Relaxed structures: RuAgO4

In RuAgO4, a fraction x of the Ru atoms was replaced by Fe. Every composition used one cell of 12 atoms with 2 of these sites, and the atoms and the lattice relaxed.

RuAgO4 (I41/a), relaxed in r2SCAN (VASP) (doubtful):
{"group": "I4_1/a", "origin": 2, "cell": {"a": 5.125, "c": 11.684}, "sites": [["Ag", "4b", 0, 0.25, 0.625], ["O", "16f", 0.1538, 0.4934, 0.2052], ["Ru", "4a", 0, 0.25, 0.125]]}

RuAgO4 (I41/a), relaxed in PBEsol (Quantum ESPRESSO):
{"group": "I4_1/a", "origin": 2, "cell": {"a": 5.077, "c": 11.632}, "sites": [["Ag", "4b", 0, 0.25, 0.625], ["O", "16f", 0.157, 0.495, 0.2055], ["Ru", "4a", 0, 0.25, 0.125]]}

RuAgO4 (I41/a), relaxed in OFR2 (VASP):
{"group": "I4_1/a", "origin": 2, "cell": {"a": 5.088, "c": 11.557}, "sites": [["Ag", "4b", 0, 0.25, 0.625], ["O", "16f", 0.1566, 0.4958, 0.2065], ["Ru", "4a", 0, 0.25, 0.125]]}

FeRuAg2O8 (I-4), spin-polarized, unstable to distortion according to a learned potential, relaxed in PBEsol (Quantum ESPRESSO):
{"group": "I-4", "cell": {"a": 4.987, "c": 11.489}, "sites": [["Ag", "2a", 0, 0, 0], ["Ag", "2c", 0, 0.5, 0.25], ["Fe", "2d", 0, 0.5, 0.75], ["O", "8g", 0.1442, 0.26, 0.4213], ["O", "8g", 0.1543, 0.7268, 0.8301], ["Ru", "2b", 0, 0, 0.5]]}

FeRuAg2O8 (I-4), spin-polarized, unstable to distortion according to a learned potential, relaxed in OFR2 (VASP):
{"group": "I-4", "cell": {"a": 5.002, "c": 11.405}, "sites": [["Ag", "2a", 0, 0, 0], ["Ag", "2c", 0, 0.5, 0.25], ["Fe", "2d", 0, 0.5, 0.75], ["O", "8g", 0.1439, 0.2599, 0.4204], ["O", "8g", 0.1546, 0.7282, 0.8318], ["Ru", "2b", 0, 0, 0.5]]}

FeAgO4 (I41/a), unstable to distortion according to a learned potential, relaxed in PBEsol (Quantum ESPRESSO):
{"group": "I4_1/a", "origin": 2, "cell": {"a": 4.797, "c": 11.9}, "sites": [["Ag", "4b", 0, 0.25, 0.625], ["Fe", "4a", 0, 0.25, 0.125], ["O", "16f", 0.1409, 0.4984, 0.2]]}

FeAgO4 (I41/a), unstable to distortion according to a learned potential, relaxed in OFR2 (VASP):
{"group": "I4_1/a", "origin": 2, "cell": {"a": 4.808, "c": 11.783}, "sites": [["Ag", "4b", 0, 0.25, 0.625], ["Fe", "4a", 0, 0.25, 0.125], ["O", "16f", 0.1406, 0.0006, 0.7985]]}
